Computed properties of Ba2TaIrO6 (P4/mmm)

This crystal was derived from Ba2TaRuO6 (P4/mmm; itself made from BaTaO3 by substitution) by replacing Ru by Ir.

VASP relaxed the cell in r2SCAN, with PBE PAW potentials (O, Ba_sv_GW, Ta_pv, Ir), a 520 eV cutoff, Gaussian smearing of 0.1 eV. That geometry also served for LDA (Quantum ESPRESSO). A copy was also relaxed with PBEsol (VASP) and the machine-learned potential MACE-MPA-0.

Computing times, on virtual CPUs of a shared Intel Xeon server
Method | k-points | One run
r2SCAN (VASP) | 9×9×4 | not given
PBEsol (VASP) | 9×9×4 | not given
LDA (Quantum ESPRESSO) | 9×9×4 | 3.5 min on 4 CPUs
rSCAN (VASP) | 9×9×4 | not given
MACE-MPA-0 | n/a | under 1 s on 1 CPU
One run is the wall time to compute the 10-atom cell from scratch, at fixed geometry with those k-points, plus any analysis of its bands, orbitals and charges, which differs between methods.

The density of states is a broadened average over interpolated bands, and can be 20% or more from the value at the Fermi level itself.

The crystal is tetragonal (P4/mmm). Its primitive cell in POSCAR format:
Ba2TaIrO6
1.0
4.1085 0 0
0 0 -4.1085
0 8.031 0
O Ir Ba Ta
6 1 2 1
Direct
0.5 0.5 0.7575
0 0.5 0
0.5 0 0
0.5 0.5 0.2425
0 0.5 0.5
0.5 0 0.5
0.5 0.5 0.5
0 0 0.728
0 0 0.272
0.5 0.5 0

Formation energy (eV/atom): r2SCAN gives −2.616, PBEsol gives −2.450, MACE-MPA-0 gives −2.443
Volume per atom (Å³): r2SCAN gives 13.56, PBEsol gives 13.28, MACE-MPA-0 gives 14.06
Bulk modulus (GPa): MACE-MPA-0 gives 159
Density of states at E_F (states/eV per atom): r2SCAN gives 0.14, PBEsol gives 0.27, LDA gives 0.29

It has no band gap in r2SCAN.

At 0 K, MACE-MPA-0 finds it unstable, with imaginary vibration in a supercell of 40 atoms (down to 60i cm⁻¹).